Relaxed structures: CsRbGeBr4

Biaxial strain was applied to CsRbGeBr4 in the (110) plane. Positive strain is tensile. The atoms and the rest of the lattice relaxed, so that the only stress is the imposed one.

CsRbGeBr4 (I4mm), relaxed in PBEsol:
{"group": "I4mm", "cell": {"a": 5.422, "c": 17.395}, "sites": [["Br", "2a", 0, 0, 0.2001], ["Br", "2a", 0, 0, 0.5202], ["Br", "4b", 0, 0.5, 0.3551], ["Cs", "2a", 0, 0, 0.9993], ["Ge", "2a", 0, 0, 0.3571], ["Rb", "2a", 0, 0, 0.7182]]}

CsRbGeBr4 (I4mm), relaxed in r2SCAN+D3(BJ)-ATM:
{"group": "I4mm", "cell": {"a": 5.45, "c": 17.561}, "sites": [["Br", "2a", 0, 0, 0.2007], ["Br", "2a", 0, 0, 0.5222], ["Br", "4b", 0, 0.5, 0.3544], ["Cs", "2a", 0, 0, 0.9999], ["Ge", "2a", 0, 0, 0.3555], ["Rb", "2a", 0, 0, 0.718]]}

CsRbGeBr4 (I4mm), -2% biaxial strain in the (110) plane, relaxed in r2SCAN:
{"group": "Fmm2", "cell": {"a": 7.599, "b": 7.888, "c": 17.319}, "sites": [["Br", "4a", 0, 0, 0.1997], ["Br", "4a", 0, 0, 0.523], ["Br", "8b", 0.25, 0.25, 0.3543], ["Cs", "4a", 0, 0, 0.999], ["Ge", "4a", 0, 0, 0.356], ["Rb", "4a", 0, 0, 0.7188]]}

CsRbGeBr4 (I4mm), -2% biaxial strain in the (110) plane, relaxed in PBEsol:
{"group": "Fmm2", "cell": {"a": 7.515, "b": 7.808, "c": 17.047}, "sites": [["Br", "4a", 0, 0, 0.1984], ["Br", "4a", 0, 0, 0.5222], ["Br", "8b", 0.25, 0.25, 0.3549], ["Cs", "4a", 0, 0, 0.9984], ["Ge", "4a", 0, 0, 0.3573], ["Rb", "4a", 0, 0, 0.7188]]}

CsRbGeBr4 (I4mm), -2% biaxial strain in the (110) plane, relaxed in r2SCAN+D3(BJ)-ATM:
{"group": "Fmm2", "cell": {"a": 7.553, "b": 7.838, "c": 17.211}, "sites": [["Br", "4a", 0, 0, 0.199], ["Br", "4a", 0, 0, 0.5236], ["Br", "8b", 0.25, 0.25, 0.3543], ["Cs", "4a", 0, 0, 0.999], ["Ge", "4a", 0, 0, 0.3561], ["Rb", "4a", 0, 0, 0.7187]]}

CsRbGeBr4 (I4mm), -1% biaxial strain in the (110) plane, relaxed in r2SCAN:
{"group": "Fmm2", "cell": {"a": 7.677, "b": 7.819, "c": 17.495}, "sites": [["Br", "4a", 0, 0, 0.2006], ["Br", "4a", 0, 0, 0.5222], ["Br", "8b", 0.25, 0.25, 0.3543], ["Cs", "4a", 0, 0, 0.9994], ["Ge", "4a", 0, 0, 0.3557], ["Rb", "4a", 0, 0, 0.7184]]}

CsRbGeBr4 (I4mm), -1% biaxial strain in the (110) plane, relaxed in PBEsol:
{"group": "Fmm2", "cell": {"a": 7.591, "b": 7.736, "c": 17.221}, "sites": [["Br", "4a", 0, 0, 0.1992], ["Br", "4a", 0, 0, 0.5212], ["Br", "8b", 0.25, 0.25, 0.355], ["Cs", "4a", 0, 0, 0.9989], ["Ge", "4a", 0, 0, 0.3572], ["Rb", "4a", 0, 0, 0.7184]]}

CsRbGeBr4 (I4mm), -1% biaxial strain in the (110) plane, relaxed in r2SCAN+D3(BJ)-ATM:
{"group": "Fmm2", "cell": {"a": 7.63, "b": 7.769, "c": 17.386}, "sites": [["Br", "4a", 0, 0, 0.1999], ["Br", "4a", 0, 0, 0.5228], ["Br", "8b", 0.25, 0.25, 0.3543], ["Cs", "4a", 0, 0, 0.9995], ["Ge", "4a", 0, 0, 0.3559], ["Rb", "4a", 0, 0, 0.7183]]}

CsRbGeBr4 (I4mm), +1% biaxial strain in the (110) plane, relaxed in r2SCAN:
{"group": "Fmm2", "cell": {"a": 7.697, "b": 7.832, "c": 17.849}, "sites": [["Br", "4a", 0, 0, 0.4791], ["Br", "4a", 0, 0, 0.7975], ["Br", "8b", 0.25, 0.25, 0.1457], ["Cs", "4a", 0, 0, 0.0001], ["Ge", "4a", 0, 0, 0.645], ["Rb", "4a", 0, 0, 0.2819]]}

CsRbGeBr4 (I4mm), +1% biaxial strain in the (110) plane, relaxed in PBEsol:
{"group": "Fmm2", "cell": {"a": 7.605, "b": 7.745, "c": 17.569}, "sites": [["Br", "4a", 0, 0, 0.4809], ["Br", "4a", 0, 0, 0.7991], ["Br", "8b", 0.25, 0.25, 0.1448], ["Cs", "4a", 0, 0, 0.0005], ["Ge", "4a", 0, 0, 0.643], ["Rb", "4a", 0, 0, 0.2818]]}

CsRbGeBr4 (I4mm), +1% biaxial strain in the (110) plane, relaxed in r2SCAN+D3(BJ)-ATM:
{"group": "Fmm2", "cell": {"a": 7.649, "b": 7.784, "c": 17.737}, "sites": [["Br", "4a", 0, 0, 0.4785], ["Br", "4a", 0, 0, 0.7983], ["Br", "8b", 0.25, 0.25, 0.1456], ["Cs", "4a", 0, 0, 0.9999], ["Ge", "4a", 0, 0, 0.6448], ["Rb", "4a", 0, 0, 0.2822]]}

CsRbGeBr4 (I4mm), +2% biaxial strain in the (110) plane, relaxed in r2SCAN:
{"group": "Fmm2", "cell": {"a": 7.644, "b": 7.91, "c": 18.026}, "sites": [["Br", "4a", 0, 0, 0.4797], ["Br", "4a", 0, 0, 0.7964], ["Br", "8b", 0.25, 0.25, 0.1458], ["Cs", "4a", 0, 0, 0.0001], ["Ge", "4a", 0, 0, 0.6454], ["Rb", "4a", 0, 0, 0.2818]]}

CsRbGeBr4 (I4mm), +2% biaxial strain in the (110) plane, relaxed in PBEsol:
{"group": "Fmm2", "cell": {"a": 7.548, "b": 7.821, "c": 17.743}, "sites": [["Br", "4a", 0, 0, 0.4821], ["Br", "4a", 0, 0, 0.7982], ["Br", "8b", 0.25, 0.25, 0.1448], ["Cs", "4a", 0, 0, 0.0005], ["Ge", "4a", 0, 0, 0.6431], ["Rb", "4a", 0, 0, 0.2815]]}

CsRbGeBr4 (I4mm), +2% biaxial strain in the (110) plane, relaxed in r2SCAN+D3(BJ)-ATM:
{"group": "Fmm2", "cell": {"a": 7.595, "b": 7.861, "c": 17.913}, "sites": [["Br", "4a", 0, 0, 0.4791], ["Br", "4a", 0, 0, 0.7973], ["Br", "8b", 0.25, 0.25, 0.1457], ["Cs", "4a", 0, 0, 0.9998], ["Ge", "4a", 0, 0, 0.6452], ["Rb", "4a", 0, 0, 0.2822]]}

CsRbGeBr4 (I4mm), +2% biaxial strain in the (110) plane, other dimensions held, relaxed in r2SCAN:
{"group": "Fmm2", "cell": {"a": 7.754, "b": 7.91, "c": 18.026}, "sites": [["Br", "4a", 0, 0, 0.48], ["Br", "4a", 0, 0, 0.7961], ["Br", "8b", 0.25, 0.25, 0.1458], ["Cs", "4a", 0, 0, 0.0006], ["Ge", "4a", 0, 0, 0.6454], ["Rb", "4a", 0, 0, 0.2813]]}

CsRbGeBr4 (I4mm), +2% biaxial strain in the (110) plane, other dimensions held, relaxed in PBEsol:
{"group": "Fmm2", "cell": {"a": 7.668, "b": 7.821, "c": 17.743}, "sites": [["Br", "4a", 0, 0, 0.4824], ["Br", "4a", 0, 0, 0.798], ["Br", "8b", 0.25, 0.25, 0.1448], ["Cs", "4a", 0, 0, 0.0009], ["Ge", "4a", 0, 0, 0.6431], ["Rb", "4a", 0, 0, 0.281]]}

CsRbGeBr4 (I4mm), +2% biaxial strain in the (110) plane, other dimensions held, relaxed in r2SCAN+D3(BJ)-ATM:
{"group": "Fmm2", "cell": {"a": 7.707, "b": 7.861, "c": 17.913}, "sites": [["Br", "4a", 0, 0, 0.4793], ["Br", "4a", 0, 0, 0.797], ["Br", "8b", 0.25, 0.25, 0.1457], ["Cs", "4a", 0, 0, 0.0003], ["Ge", "4a", 0, 0, 0.6452], ["Rb", "4a", 0, 0, 0.2817]]}
